Hf5Nb3C8 (P4/mmm)

The starting structure is that of HfC (Fm-3m), with 3/8 of the Hf replaced by Nb in one ordered arrangement.

PBEsol: plane-wave DFT (VASP), gave the structure
PET-OMat-S: machine-learned potential, relaxed for itself

Computing times, on virtual CPUs of a shared server
Method | k-points | One run
PBEsol (VASP) | 9×9×2 | not given
r2SCAN (GPAW) | 9×9×2 | 9.2 min on 8 CPUs
PET-OMat-S | n/a | under 1 s on 1 CPU
One run is the wall time to compute the 16-atom cell from scratch, at fixed geometry with those k-points, plus any analysis of its bands, orbitals and charges, which differs between methods.

The density of states is a broadened average over interpolated bands, and can be 20% or more from the value at the Fermi level itself. The formation energy's elemental references include diamond-cubic C.

The crystal is tetragonal (P4/mmm). Its primitive cell in extended XYZ format, in Å:
16
Lattice="3.214 0 0 0 3.214 0 0 0 18.1787" pbc="T T T"
C 0 0 15.864
C 1.607 1.607 13.538
C 0 0 11.298
C 1.607 1.607 9.089
C 0 0 6.881
C 1.607 1.607 4.641
C 0 0 2.315
C 1.607 1.607 0
Nb 1.607 1.607 11.304
Nb 0 0 9.089
Nb 1.607 1.607 6.874
Hf 0 0 0
Hf 1.607 1.607 15.874
Hf 0 0 13.571
Hf 0 0 4.608
Hf 1.607 1.607 2.304

Property | Method and value
Formation energy (eV/atom) | PBEsol gives −0.884, PET-OMat-S gives −0.828
Bulk modulus (GPa) | PET-OMat-S gives 251
Density of states within 0.4 eV of E_F (states/eV per atom) | PBEsol gives 0.25

At 0 K, PET-OMat-S finds no imaginary vibration in a supercell of 64 atoms.